Relaxed structures: CsSr2Nb3O10

In CsSr2Nb3O10, one Nb atom in 6 (6-fold site) was replaced by Mo, Ta or Ir. All runs used one cell of 32 atoms, in which the atoms and the lattice relaxed.

CsSr2Nb3O10 (P4/mmm), relaxed in r2SCAN:
{"group": "P4/mmm", "cell": {"a": 3.944, "c": 15.406}, "sites": [["Cs", "1a", 0, 0, 0], ["Nb", "1d", 0.5, 0.5, 0.5], ["Nb", "2h", 0.5, 0.5, 0.2177], ["O", "2e", 0, 0.5, 0.5], ["O", "2h", 0.5, 0.5, 0.1035], ["O", "2h", 0.5, 0.5, 0.3735], ["O", "4i", 0, 0.5, 0.2442], ["Sr", "2g", 0, 0, 0.3561]]}

CsSr2Nb3O10 (P4/mmm), relaxed in PBEsol:
{"group": "P4/mmm", "cell": {"a": 3.932, "c": 15.299}, "sites": [["Cs", "1a", 0, 0, 0], ["Nb", "1d", 0.5, 0.5, 0.5], ["Nb", "2h", 0.5, 0.5, 0.2182], ["O", "2e", 0, 0.5, 0.5], ["O", "2h", 0.5, 0.5, 0.1029], ["O", "2h", 0.5, 0.5, 0.3728], ["O", "4i", 0, 0.5, 0.2447], ["Sr", "2g", 0, 0, 0.3558]]}

CsSr2Nb3O10 (P4/mmm), relaxed in r2SCAN+D3(BJ)-ATM:
{"group": "P4/mmm", "cell": {"a": 3.937, "c": 15.34}, "sites": [["Cs", "1a", 0, 0, 0], ["Nb", "1d", 0.5, 0.5, 0.5], ["Nb", "2h", 0.5, 0.5, 0.2172], ["O", "2e", 0, 0.5, 0.5], ["O", "2h", 0.5, 0.5, 0.1025], ["O", "2h", 0.5, 0.5, 0.3731], ["O", "4i", 0, 0.5, 0.2439], ["Sr", "2g", 0, 0, 0.356]]}

Mo substituting for Nb (6-fold site) in CsSr2Nb3O10 (P4/mmm), 1 in 6, spin-polarized, relaxed in r2SCAN:
{"group": "I4/mmm", "cell": {"a": 5.562, "c": 30.778}, "sites": [["Cs", "4d", 0, 0.5, 0.25], ["Mo", "2b", 0, 0, 0.5], ["Nb", "2a", 0, 0, 0], ["Nb", "4e", 0, 0, 0.1401], ["Nb", "4e", 0, 0, 0.3586], ["O", "4e", 0, 0, 0.0632], ["O", "4e", 0, 0, 0.1974], ["O", "4e", 0, 0, 0.3015], ["O", "4e", 0, 0, 0.439], ["O", "8h", 0.2479, 0.2479, 0.5], ["O", "16m", 0.2489, 0.2489, 0.3732], ["Sr", "8g", 0, 0.5, 0.0705]]}

Mo substituting for Nb (6-fold site) in CsSr2Nb3O10 (P4/mmm), 1 in 6, spin-polarized, relaxed in PBEsol:
{"group": "I4/mmm", "cell": {"a": 5.54, "c": 30.601}, "sites": [["Cs", "4d", 0, 0.5, 0.25], ["Mo", "2b", 0, 0, 0.5], ["Nb", "2a", 0, 0, 0], ["Nb", "4e", 0, 0, 0.1401], ["Nb", "4e", 0, 0, 0.3587], ["O", "4e", 0, 0, 0.0634], ["O", "4e", 0, 0, 0.1979], ["O", "4e", 0, 0, 0.3011], ["O", "4e", 0, 0, 0.4387], ["O", "8h", 0.2473, 0.2473, 0.5], ["O", "16m", 0.249, 0.249, 0.3734], ["Sr", "8g", 0, 0.5, 0.0713]]}

Mo substituting for Nb (6-fold site) in CsSr2Nb3O10 (P4/mmm), 1 in 6, spin-polarized, relaxed in r2SCAN+D3(BJ)-ATM:
{"group": "I4/mmm", "cell": {"a": 5.553, "c": 30.628}, "sites": [["Cs", "4d", 0, 0.5, 0.25], ["Mo", "2b", 0, 0, 0.5], ["Nb", "2a", 0, 0, 0], ["Nb", "4e", 0, 0, 0.1404], ["Nb", "4e", 0, 0, 0.3583], ["O", "4e", 0, 0, 0.0634], ["O", "4e", 0, 0, 0.1979], ["O", "4e", 0, 0, 0.301], ["O", "4e", 0, 0, 0.4388], ["O", "8h", 0.2479, 0.2479, 0.5], ["O", "16m", 0.2489, 0.2489, 0.373], ["Sr", "8g", 0, 0.5, 0.0706]]}

Ta substituting for Nb (6-fold site) in CsSr2Nb3O10 (P4/mmm), 1 in 6, relaxed in r2SCAN:
{"group": "I4/mmm", "cell": {"a": 5.575, "c": 30.855}, "sites": [["Cs", "4d", 0, 0.5, 0.25], ["Nb", "2a", 0, 0, 0], ["Nb", "4e", 0, 0, 0.1413], ["Nb", "4e", 0, 0, 0.3589], ["O", "4e", 0, 0, 0.0631], ["O", "4e", 0, 0, 0.1983], ["O", "4e", 0, 0, 0.3018], ["O", "4e", 0, 0, 0.4367], ["O", "8h", 0.2497, 0.2497, 0.5], ["O", "16m", 0.2499, 0.2499, 0.128], ["Sr", "8g", 0, 0.5, 0.0721], ["Ta", "2b", 0, 0, 0.5]]}

Ta substituting for Nb (6-fold site) in CsSr2Nb3O10 (P4/mmm), 1 in 6, relaxed in PBEsol:
{"group": "I4/mmm", "cell": {"a": 5.56, "c": 30.619}, "sites": [["Cs", "4d", 0, 0.5, 0.25], ["Nb", "2a", 0, 0, 0], ["Nb", "4e", 0, 0, 0.141], ["Nb", "4e", 0, 0, 0.3591], ["O", "4e", 0, 0, 0.0636], ["O", "4e", 0, 0, 0.1987], ["O", "4e", 0, 0, 0.3015], ["O", "4e", 0, 0, 0.4362], ["O", "8h", 0.2499, 0.2499, 0.5], ["O", "16m", 0.2499, 0.2499, 0.1278], ["Sr", "8g", 0, 0.5, 0.0724], ["Ta", "2b", 0, 0, 0.5]]}

Ta substituting for Nb (6-fold site) in CsSr2Nb3O10 (P4/mmm), 1 in 6, relaxed in r2SCAN+D3(BJ)-ATM:
{"group": "I4/mmm", "cell": {"a": 5.566, "c": 30.702}, "sites": [["Cs", "4d", 0, 0.5, 0.25], ["Nb", "2a", 0, 0, 0], ["Nb", "4e", 0, 0, 0.1416], ["Nb", "4e", 0, 0, 0.3586], ["O", "4e", 0, 0, 0.0634], ["O", "4e", 0, 0, 0.1989], ["O", "4e", 0, 0, 0.3013], ["O", "4e", 0, 0, 0.4364], ["O", "8h", 0.2497, 0.2497, 0.5], ["O", "16m", 0.2499, 0.2499, 0.1282], ["Sr", "8g", 0, 0.5, 0.0722], ["Ta", "2b", 0, 0, 0.5]]}

Ir substituting for Nb (6-fold site) in CsSr2Nb3O10 (P4/mmm), 1 in 6, spin-polarized, relaxed in r2SCAN:
{"group": "I4/mmm", "cell": {"a": 5.549, "c": 30.8}, "sites": [["Cs", "4d", 0, 0.5, 0.25], ["Ir", "2b", 0, 0, 0.5], ["Nb", "2a", 0, 0, 0], ["Nb", "4e", 0, 0, 0.1399], ["Nb", "4e", 0, 0, 0.3584], ["O", "4e", 0, 0, 0.0635], ["O", "4e", 0, 0, 0.1972], ["O", "4e", 0, 0, 0.3014], ["O", "4e", 0, 0, 0.4386], ["O", "8h", 0.2498, 0.2498, 0.5], ["O", "16m", 0.2487, 0.2487, 0.3731], ["Sr", "8g", 0, 0.5, 0.0695]]}

Ir substituting for Nb (6-fold site) in CsSr2Nb3O10 (P4/mmm), 1 in 6, spin-polarized, relaxed in PBEsol:
{"group": "I4/mmm", "cell": {"a": 5.519, "c": 30.677}, "sites": [["Cs", "4d", 0, 0.5, 0.25], ["Ir", "2b", 0, 0, 0.5], ["Nb", "2a", 0, 0, 0], ["Nb", "4e", 0, 0, 0.1403], ["Nb", "4e", 0, 0, 0.3586], ["O", "4e", 0, 0, 0.0637], ["O", "4e", 0, 0, 0.198], ["O", "4e", 0, 0, 0.3012], ["O", "4e", 0, 0, 0.4376], ["O", "8h", 0.2487, 0.2487, 0.5], ["O", "16m", 0.2492, 0.2492, 0.373], ["Sr", "8g", 0, 0.5, 0.0703]]}

Ir substituting for Nb (6-fold site) in CsSr2Nb3O10 (P4/mmm), 1 in 6, spin-polarized, relaxed in r2SCAN+D3(BJ)-ATM:
{"group": "I4/mmm", "cell": {"a": 5.54, "c": 30.655}, "sites": [["Cs", "4d", 0, 0.5, 0.25], ["Ir", "2b", 0, 0, 0.5], ["Nb", "2a", 0, 0, 0], ["Nb", "4e", 0, 0, 0.1403], ["Nb", "4e", 0, 0, 0.3581], ["O", "4e", 0, 0, 0.0637], ["O", "4e", 0, 0, 0.1978], ["O", "4e", 0, 0, 0.3009], ["O", "4e", 0, 0, 0.4384], ["O", "8h", 0.2497, 0.2497, 0.5], ["O", "16m", 0.2487, 0.2487, 0.3729], ["Sr", "8g", 0, 0.5, 0.0696]]}
